Relaxed structures: Ti2NAs

In Ti2NAs, one Ti atom in 16 was replaced by Pb or Bi. All runs used one cell of 32 atoms, in which the atoms and the lattice relaxed.

Ti2NAs (P63/mmc), relaxed in r2SCAN+rVV10+SOC:
{"group": "P6_3/mmc", "cell": {"a": 3.185, "c": 11.593}, "sites": [["As", "2c", "1/3", "2/3", 0.25], ["N", "2a", 0, 0, 0], ["Ti", "4f", "1/3", "2/3", 0.5932]]}

Ti2NAs (P63/mmc), relaxed in HSE06:
{"group": "P6_3/mmc", "cell": {"a": 3.171, "c": 11.566}, "sites": [["As", "2c", "1/3", "2/3", 0.25], ["N", "2a", 0, 0, 0], ["Ti", "4f", "1/3", "2/3", 0.5923]]}

Ti2NAs (P63/mmc), relaxed in HSE12s:
{"group": "P6_3/mmc", "cell": {"a": 3.164, "c": 11.542}, "sites": [["As", "2d", "1/3", "2/3", 0.75], ["N", "2a", 0, 0, 0], ["Ti", "4f", "1/3", "2/3", 0.0924]]}

Pb substituting for Ti in Ti2NAs (P63/mmc), 1 in 16, relaxed in r2SCAN:
{"group": "P3m1", "cell": {"a": 6.451, "c": 11.923}, "sites": [["As", "1a", 0, 0, 0.2493], ["As", "1c", "2/3", "1/3", 0.7431], ["As", "3d", 0.0085, 0.5043, 0.2467], ["As", "3d", 0.1824, 0.3648, 0.765], ["N", "1b", "1/3", "2/3", 0.0061], ["N", "1b", "1/3", "2/3", 0.4979], ["N", "3d", 0.3318, 0.1659, 0.0042], ["N", "3d", 0.3671, 0.1836, 0.4827], ["Pb", "1a", 0, 0, 0.6118], ["Ti", "1a", 0, 0, 0.9103], ["Ti", "1c", "2/3", "1/3", 0.0973], ["Ti", "1c", "2/3", "1/3", 0.3922], ["Ti", "3d", 0.1654, 0.3307, 0.4035], ["Ti", "3d", 0.166, 0.3321, 0.0941], ["Ti", "3d", 0.5007, 0.0015, 0.9179], ["Ti", "3d", 0.5014, 0.0028, 0.5832]]}

Pb substituting for Ti in Ti2NAs (P63/mmc), 1 in 16, relaxed in PBEsol:
{"group": "P3m1", "cell": {"a": 6.354, "c": 11.995}, "sites": [["As", "1a", 0, 0, 0.249], ["As", "1c", "2/3", "1/3", 0.7431], ["As", "3d", 0.0082, 0.5041, 0.2467], ["As", "3d", 0.1842, 0.3683, 0.7654], ["N", "1b", "1/3", "2/3", 0.0062], ["N", "1b", "1/3", "2/3", 0.4971], ["N", "3d", 0.3307, 0.1654, 0.0049], ["N", "3d", 0.3624, 0.1812, 0.4825], ["Pb", "1a", 0, 0, 0.6122], ["Ti", "1a", 0, 0, 0.9115], ["Ti", "1c", "2/3", "1/3", 0.0965], ["Ti", "1c", "2/3", "1/3", 0.3925], ["Ti", "3d", 0.166, 0.332, 0.4033], ["Ti", "3d", 0.166, 0.332, 0.0936], ["Ti", "3d", 0.5011, 0.0022, 0.9199], ["Ti", "3d", 0.5019, 0.0038, 0.5809]]}

Pb substituting for Ti in Ti2NAs (P63/mmc), 1 in 16, relaxed in r2SCAN+rVV10+SOC:
{"group": "P3m1", "cell": {"a": 6.434, "c": 11.889}, "sites": [["As", "1a", 0, 0, 0.2493], ["As", "1c", "2/3", "1/3", 0.7438], ["As", "3d", 0.0091, 0.5046, 0.2468], ["As", "3d", 0.1823, 0.3647, 0.7645], ["N", "1b", "1/3", "2/3", 0.0059], ["N", "1b", "1/3", "2/3", 0.4981], ["N", "3d", 0.3319, 0.166, 0.0041], ["N", "3d", 0.368, 0.184, 0.4825], ["Pb", "1a", 0, 0, 0.6123], ["Ti", "1a", 0, 0, 0.91], ["Ti", "1c", "2/3", "1/3", 0.0976], ["Ti", "1c", "2/3", "1/3", 0.3917], ["Ti", "3d", 0.1649, 0.3297, 0.404], ["Ti", "3d", 0.166, 0.3321, 0.094], ["Ti", "3d", 0.5011, 0.0021, 0.9174], ["Ti", "3d", 0.5014, 0.0028, 0.5838]]}

Pb substituting for Ti in Ti2NAs (P63/mmc), 1 in 16, relaxed in HSE06:
{"group": "P3m1", "cell": {"a": 6.397, "c": 11.917}, "sites": [["As", "1a", 0, 0, 0.2492], ["As", "1c", "2/3", "1/3", 0.7426], ["As", "3d", 0.0091, 0.5046, 0.2466], ["As", "3d", 0.1829, 0.3658, 0.7658], ["N", "1b", "1/3", "2/3", 0.0063], ["N", "1b", "1/3", "2/3", 0.4975], ["N", "3d", 0.3319, 0.166, 0.0044], ["N", "3d", 0.3673, 0.1837, 0.4818], ["Pb", "1a", 0, 0, 0.6129], ["Ti", "1a", 0, 0, 0.9108], ["Ti", "1c", "2/3", "1/3", 0.0969], ["Ti", "1c", "2/3", "1/3", 0.3916], ["Ti", "3d", 0.1651, 0.3302, 0.404], ["Ti", "3d", 0.1658, 0.3317, 0.0934], ["Ti", "3d", 0.5007, 0.0014, 0.9193], ["Ti", "3d", 0.5013, 0.0027, 0.5821]]}

Pb substituting for Ti in Ti2NAs (P63/mmc), 1 in 16, relaxed in HSE12s:
{"group": "P3m1", "cell": {"a": 6.386, "c": 11.877}, "sites": [["As", "1a", 0, 0, 0.2492], ["As", "1c", "2/3", "1/3", 0.7425], ["As", "3d", 0.0097, 0.5048, 0.2466], ["As", "3d", 0.1827, 0.3653, 0.7656], ["N", "1b", "1/3", "2/3", 0.0063], ["N", "1b", "1/3", "2/3", 0.4975], ["N", "3d", 0.3322, 0.1661, 0.0043], ["N", "3d", 0.3691, 0.1846, 0.4814], ["Pb", "1a", 0, 0, 0.6129], ["Ti", "1a", 0, 0, 0.9107], ["Ti", "1c", "2/3", "1/3", 0.0971], ["Ti", "1c", "2/3", "1/3", 0.3914], ["Ti", "3d", 0.1646, 0.3293, 0.4046], ["Ti", "3d", 0.1658, 0.3317, 0.0933], ["Ti", "3d", 0.5008, 0.0016, 0.919], ["Ti", "3d", 0.5011, 0.0022, 0.5827]]}

Bi substituting for Ti in Ti2NAs (P63/mmc), 1 in 16, relaxed in r2SCAN:
{"group": "P3m1", "cell": {"a": 6.467, "c": 11.838}, "sites": [["As", "1a", 0, 0, 0.2492], ["As", "1c", "2/3", "1/3", 0.7455], ["As", "3d", 0.0072, 0.5036, 0.2468], ["As", "3d", 0.1818, 0.3636, 0.7638], ["Bi", "1a", 0, 0, 0.6154], ["N", "1b", "1/3", "2/3", 0.0048], ["N", "1b", "1/3", "2/3", 0.4976], ["N", "3d", 0.3322, 0.1661, 0.0036], ["N", "3d", 0.3627, 0.1814, 0.4845], ["Ti", "1a", 0, 0, 0.9086], ["Ti", "1c", "2/3", "1/3", 0.0967], ["Ti", "1c", "2/3", "1/3", 0.3944], ["Ti", "3d", 0.166, 0.332, 0.0934], ["Ti", "3d", 0.1667, 0.3335, 0.403], ["Ti", "3d", 0.5005, 0.001, 0.5849], ["Ti", "3d", 0.5019, 0.0037, 0.916]]}

Bi substituting for Ti in Ti2NAs (P63/mmc), 1 in 16, relaxed in PBEsol:
{"group": "P3m1", "cell": {"a": 6.374, "c": 11.892}, "sites": [["As", "1a", 0, 0, 0.2491], ["As", "1c", "2/3", "1/3", 0.7455], ["As", "3d", 0.0071, 0.5036, 0.2468], ["As", "3d", 0.1831, 0.3662, 0.7639], ["Bi", "1a", 0, 0, 0.6134], ["N", "1b", "1/3", "2/3", 0.0048], ["N", "1b", "1/3", "2/3", 0.4973], ["N", "3d", 0.3315, 0.1657, 0.0041], ["N", "3d", 0.3601, 0.18, 0.4844], ["Ti", "1a", 0, 0, 0.9096], ["Ti", "1c", "2/3", "1/3", 0.0959], ["Ti", "1c", "2/3", "1/3", 0.3946], ["Ti", "3d", 0.1659, 0.3319, 0.0928], ["Ti", "3d", 0.1669, 0.3338, 0.4034], ["Ti", "3d", 0.5009, 0.0017, 0.5833], ["Ti", "3d", 0.5017, 0.0034, 0.918]]}

Bi substituting for Ti in Ti2NAs (P63/mmc), 1 in 16, relaxed in r2SCAN+rVV10+SOC:
{"group": "P3m1", "cell": {"a": 6.449, "c": 11.827}, "sites": [["As", "1a", 0, 0, 0.249], ["As", "1c", "2/3", "1/3", 0.7455], ["As", "3d", 0.0078, 0.5039, 0.2467], ["As", "3d", 0.1827, 0.3653, 0.7638], ["Bi", "1a", 0, 0, 0.6175], ["N", "1b", "1/3", "2/3", 0.005], ["N", "1b", "1/3", "2/3", 0.4976], ["N", "3d", 0.332, 0.166, 0.0038], ["N", "3d", 0.3634, 0.1817, 0.4837], ["Ti", "1a", 0, 0, 0.9087], ["Ti", "1c", "2/3", "1/3", 0.097], ["Ti", "1c", "2/3", "1/3", 0.3934], ["Ti", "3d", 0.166, 0.332, 0.0934], ["Ti", "3d", 0.1662, 0.3324, 0.4032], ["Ti", "3d", 0.5008, 0.0017, 0.5847], ["Ti", "3d", 0.5023, 0.0045, 0.9162]]}

Bi substituting for Ti in Ti2NAs (P63/mmc), 1 in 16, relaxed in HSE06:
{"group": "P3m1", "cell": {"a": 6.415, "c": 11.821}, "sites": [["As", "1a", 0, 0, 0.2491], ["As", "1c", "2/3", "1/3", 0.7453], ["As", "3d", 0.0076, 0.5038, 0.2467], ["As", "3d", 0.1823, 0.3646, 0.7643], ["Bi", "1a", 0, 0, 0.6163], ["N", "1b", "1/3", "2/3", 0.0049], ["N", "1b", "1/3", "2/3", 0.4973], ["N", "3d", 0.3322, 0.1661, 0.0038], ["N", "3d", 0.3628, 0.1814, 0.4838], ["Ti", "1a", 0, 0, 0.9089], ["Ti", "1c", "2/3", "1/3", 0.0963], ["Ti", "1c", "2/3", "1/3", 0.3941], ["Ti", "3d", 0.1658, 0.3316, 0.0927], ["Ti", "3d", 0.1667, 0.3333, 0.4035], ["Ti", "3d", 0.5004, 0.0008, 0.584], ["Ti", "3d", 0.5018, 0.0037, 0.9172]]}

Bi substituting for Ti in Ti2NAs (P63/mmc), 1 in 16, relaxed in HSE12s:
{"group": "P3m1", "cell": {"a": 6.4, "c": 11.794}, "sites": [["As", "1a", 0, 0, 0.2491], ["As", "1c", "2/3", "1/3", 0.745], ["As", "3d", 0.0081, 0.5041, 0.2467], ["As", "3d", 0.1824, 0.3649, 0.7642], ["Bi", "1a", 0, 0, 0.6166], ["N", "1b", "1/3", "2/3", 0.005], ["N", "1b", "1/3", "2/3", 0.4972], ["N", "3d", 0.3323, 0.1662, 0.0038], ["N", "3d", 0.3643, 0.1821, 0.4833], ["Ti", "1a", 0, 0, 0.9089], ["Ti", "1c", "2/3", "1/3", 0.0965], ["Ti", "1c", "2/3", "1/3", 0.3938], ["Ti", "3d", 0.1658, 0.3316, 0.0926], ["Ti", "3d", 0.1662, 0.3325, 0.4039], ["Ti", "3d", 0.5003, 0.0006, 0.5842], ["Ti", "3d", 0.5019, 0.0039, 0.9172]]}
